Relaxed structures: PbSnSe2Te

In a sheet of PbSnSe2Te, every Pb atom was replaced by Ca, Sr or Ba. Each began in the structure of PbSnSe2Te, and the atoms and the in-plane lattice relaxed within its symmetry.

A sheet of PbSnSe2Te, relaxed in rev-vdW-DF2 (Quantum ESPRESSO):
5
Lattice="-4.0844 0 0 2.0422 -3.5372 0 0 0 20.481" pbc="T T F"
Se -2.042 -1.179 6.433
Pb 0 -2.358 7.972
Te 0 0 10.701
Sn -2.042 -1.179 12.523
Se 0 -2.358 14.036

A sheet of CaSnSe2Te, relaxed in rev-vdW-DF2 (Quantum ESPRESSO):
5
Lattice="-4.1354 0 0 2.0677 -3.5813 0 0 0 20.5437" pbc="T T F"
Se -2.068 -1.194 6.805
Ca 0 -2.388 8.185
Te 0 0 10.539
Sn -2.068 -1.194 12.451
Se 0 -2.388 13.922

A sheet of SrSnSe2Te, unstable to distortion according to a learned potential, relaxed in rev-vdW-DF2 (Quantum ESPRESSO):
5
Lattice="-4.2031 0 0 2.1016 -3.64 0 0 0 20.7046" pbc="T T F"
Se -2.102 -1.213 6.626
Sr 0 -2.427 8.239
Te 0 0 10.743
Sn -2.102 -1.213 12.634
Se 0 -2.427 14.074

A sheet of BaSnSe2Te, unstable to distortion according to a learned potential, relaxed in rev-vdW-DF2 (Quantum ESPRESSO):
5
Lattice="-4.2773 0 0 2.1386 -3.7042 0 0 0 20.8566" pbc="T T F"
Se -2.139 -1.235 6.466
Ba 0 -2.469 8.246
Te 0 0 10.955
Sn -2.139 -1.235 12.808
Se 0 -2.469 14.231

A sheet of CaSnSe2Te, held on the lattice of PbSnSe2Te, relaxed in rev-vdW-DF2 (Quantum ESPRESSO):
5
Lattice="-4.0861 0 0 2.043 -3.5387 0 0 0 20.481" pbc="T T F"
Se -2.043 -1.18 6.697
Ca 0 -2.359 8.13
Te 0 0 10.498
Sn -2.043 -1.18 12.426
Se 0 -2.359 13.913
